Relaxed structures: BaVAsO6

The V and As atoms of BaVAsO6 were arranged in different patterns on the sites that they share. All patterns used one cell of 18 atoms with 4 of these sites, and the atoms and the lattice relaxed.

BaVAsO6 (P312), relaxed in PBEsol (Quantum ESPRESSO):
{"group": "P312", "cell": {"a": 5.008, "c": 5.715}, "sites": [["As", "1d", "1/3", "2/3", 0.5], ["Ba", "1e", "2/3", "1/3", 0], ["O", "6l", 0.0639, 0.3354, 0.6861], ["V", "1b", 0, 0, 0.5]]}

BaVAsO6 (P312), relaxed in MS0 (VASP):
{"group": "P312", "cell": {"a": 5.013, "c": 5.743}, "sites": [["As", "1f", "2/3", "1/3", 0.5], ["Ba", "1c", "1/3", "2/3", 0], ["O", "6l", 0.3377, 0.0648, 0.3158], ["V", "1b", 0, 0, 0.5]]}

BaVAsO6 (P-31c), relaxed in PBEsol (Quantum ESPRESSO):
{"group": "P-31c", "cell": {"a": 5.008, "c": 11.43}, "sites": [["As", "2d", "1/3", "2/3", 0.75], ["Ba", "2b", 0, 0, 0], ["O", "12i", 0.0021, 0.3973, 0.843], ["V", "2c", "1/3", "2/3", 0.25]]}

BaVAsO6 (P-31c), relaxed in r2SCAN (VASP):
{"group": "P-31c", "cell": {"a": 4.99, "c": 11.491}, "sites": [["As", "2d", "1/3", "2/3", 0.75], ["Ba", "2b", 0, 0, 0], ["O", "12i", 0.0059, 0.3989, 0.8416], ["V", "2c", "1/3", "2/3", 0.25]]}

BaVAsO6 (P-31c), relaxed in MS0 (VASP):
{"group": "P-31c", "cell": {"a": 5.011, "c": 11.49}, "sites": [["As", "2d", "1/3", "2/3", 0.75], ["Ba", "2b", 0, 0, 0], ["O", "12i", 0.0044, 0.3981, 0.8421], ["V", "2c", "1/3", "2/3", 0.25]]}

BaVAsO6 (P-31m), unstable to distortion according to a learned potential, relaxed in PBEsol (Quantum ESPRESSO):
{"group": "P-31m", "cell": {"a": 4.985, "c": 11.361}, "sites": [["As", "2d", "1/3", "2/3", 0.5], ["Ba", "2e", 0, 0, 0.2446], ["O", "6k", 0, 0.3877, 0.5934], ["O", "6k", 0, 0.4273, 0.0983], ["V", "2c", "1/3", "2/3", 0]]}

BaVAsO6 (P-31m), unstable to distortion according to a learned potential, relaxed in r2SCAN (VASP):
{"group": "P-31m", "cell": {"a": 4.967, "c": 11.469}, "sites": [["As", "2d", "1/3", "2/3", 0.5], ["Ba", "2e", 0, 0, 0.247], ["O", "6k", 0, 0.3896, 0.5909], ["O", "6k", 0, 0.4183, 0.0967], ["V", "2c", "1/3", "2/3", 0]]}

BaVAsO6 (P-31m), unstable to distortion according to a learned potential, relaxed in MS0 (VASP):
{"group": "P-31m", "cell": {"a": 4.988, "c": 11.507}, "sites": [["As", "2d", "1/3", "2/3", 0.5], ["Ba", "2e", 0, 0, 0.2476], ["O", "6k", 0, 0.3895, 0.5914], ["O", "6k", 0, 0.4099, 0.0953], ["V", "2c", "1/3", "2/3", 0]]}
